Relaxed structures: Hf2TiS6

In Hf2TiS6, one Ti atom in 4 was replaced by V or Bi. All runs used one cell of 36 atoms, in which the atoms and the lattice relaxed.

Hf2TiS6 (P-1), relaxed in PBE+D3(BJ) (VASP):
{"group": "P-1", "cell": {"a": 3.531, "b": 5.682, "c": 9.319, "alpha": 89.94, "beta": 79.1, "gamma": 89.97}, "sites": [["Hf", "2i", 0.3355, 0.0005, 0.3289], ["S", "2i", 0.1065, 0.2552, 0.7868], ["S", "2i", 0.222, 0.7418, 0.5562], ["S", "2i", 0.4489, 0.2487, 0.1021], ["Ti", "1a", 0, 0, 0]]}

Hf2TiS6 (P-1), relaxed in r2SCAN+rVV10 (VASP):
{"group": "P-1", "cell": {"a": 3.561, "b": 5.821, "c": 9.405, "alpha": 89.92, "beta": 79.1, "gamma": 89.99}, "sites": [["Hf", "2i", 0.3353, 0.0012, 0.3294], ["S", "2i", 0.107, 0.2452, 0.7859], ["S", "2i", 0.222, 0.7508, 0.556], ["S", "2i", 0.4487, 0.24, 0.1026], ["Ti", "1a", 0, 0, 0]]}

V substituting for Ti in Hf2TiS6 (P-1), 1 in 4, spin-polarized, relaxed in PBE+D3(BJ) (VASP):
{"group": "P-1", "cell": {"a": 9.038, "b": 9.041, "c": 9.287, "alpha": 81.4, "beta": 81.62, "gamma": 77.83}, "sites": [["Hf", "2i", 0.0826, 0.0843, 0.3276], ["Hf", "2i", 0.1657, 0.1648, 0.6718], ["Hf", "2i", 0.3332, 0.334, 0.3287], ["Hf", "2i", 0.4163, 0.4153, 0.6716], ["S", "2i", 0.0145, 0.7653, 0.8999], ["S", "2i", 0.0642, 0.3234, 0.444], ["S", "2i", 0.1015, 0.8465, 0.2089], ["S", "2i", 0.1477, 0.4042, 0.7865], ["S", "2i", 0.1853, 0.9257, 0.5558], ["S", "2i", 0.2369, 0.4867, 0.1017], ["S", "2i", 0.2585, 0.0107, 0.9002], ["S", "2i", 0.3149, 0.5738, 0.4434], ["S", "2i", 0.3508, 0.0945, 0.2132], ["S", "2i", 0.3987, 0.6548, 0.7863], ["S", "2i", 0.4343, 0.1753, 0.5569], ["S", "2i", 0.488, 0.7374, 0.1013], ["Ti", "1e", 0.5, 0.5, 0], ["Ti", "2i", 0.2475, 0.2488, 0.0002], ["V", "1a", 0, 0, 0]]}

Bi substituting for Ti in Hf2TiS6 (P-1), 1 in 4, relaxed in PBE+D3(BJ) (VASP):
{"group": "P-1", "cell": {"a": 9.138, "b": 9.145, "c": 9.443, "alpha": 80.87, "beta": 81.78, "gamma": 76.08}, "sites": [["Bi", "1a", 0, 0, 0], ["Hf", "2i", 0.0826, 0.0886, 0.3323], ["Hf", "2i", 0.1703, 0.1674, 0.6665], ["Hf", "2i", 0.334, 0.337, 0.3283], ["Hf", "2i", 0.4167, 0.4171, 0.6712], ["S", "2i", 0.028, 0.2873, 0.8839], ["S", "2i", 0.0727, 0.816, 0.4386], ["S", "2i", 0.0963, 0.3536, 0.2127], ["S", "2i", 0.167, 0.8943, 0.7575], ["S", "2i", 0.18, 0.4376, 0.5515], ["S", "2i", 0.2571, 0.9991, 0.1174], ["S", "2i", 0.2676, 0.5157, 0.8945], ["S", "2i", 0.3264, 0.0707, 0.4432], ["S", "2i", 0.3461, 0.6031, 0.2112], ["S", "2i", 0.4059, 0.1508, 0.7884], ["S", "2i", 0.4275, 0.6834, 0.5539], ["S", "2i", 0.4886, 0.2425, 0.1051], ["Ti", "1e", 0.5, 0.5, 0], ["Ti", "2i", 0.2529, 0.2535, 0.9992]]}

Bi substituting for Ti in Hf2TiS6 (P-1), 1 in 4, relaxed in r2SCAN+rVV10 (VASP):
{"group": "P-1", "cell": {"a": 9.258, "b": 9.263, "c": 9.524, "alpha": 80.95, "beta": 81.79, "gamma": 76.83}, "sites": [["Bi", "1a", 0, 0, 0], ["Hf", "2i", 0.0823, 0.0883, 0.3326], ["Hf", "2i", 0.1701, 0.1674, 0.6665], ["Hf", "2i", 0.3341, 0.3366, 0.3288], ["Hf", "2i", 0.4165, 0.4172, 0.6709], ["S", "2i", 0.0313, 0.2825, 0.8839], ["S", "2i", 0.0685, 0.8199, 0.4391], ["S", "2i", 0.1003, 0.3494, 0.2138], ["S", "2i", 0.1622, 0.8989, 0.7581], ["S", "2i", 0.184, 0.4333, 0.5517], ["S", "2i", 0.2521, 0.0028, 0.1174], ["S", "2i", 0.2716, 0.5115, 0.8942], ["S", "2i", 0.3218, 0.0747, 0.4433], ["S", "2i", 0.3504, 0.5986, 0.2122], ["S", "2i", 0.4015, 0.1552, 0.7874], ["S", "2i", 0.4317, 0.6793, 0.5539], ["S", "2i", 0.4841, 0.2464, 0.1053], ["Ti", "1e", 0.5, 0.5, 0], ["Ti", "2i", 0.2518, 0.2529, 0.9996]]}
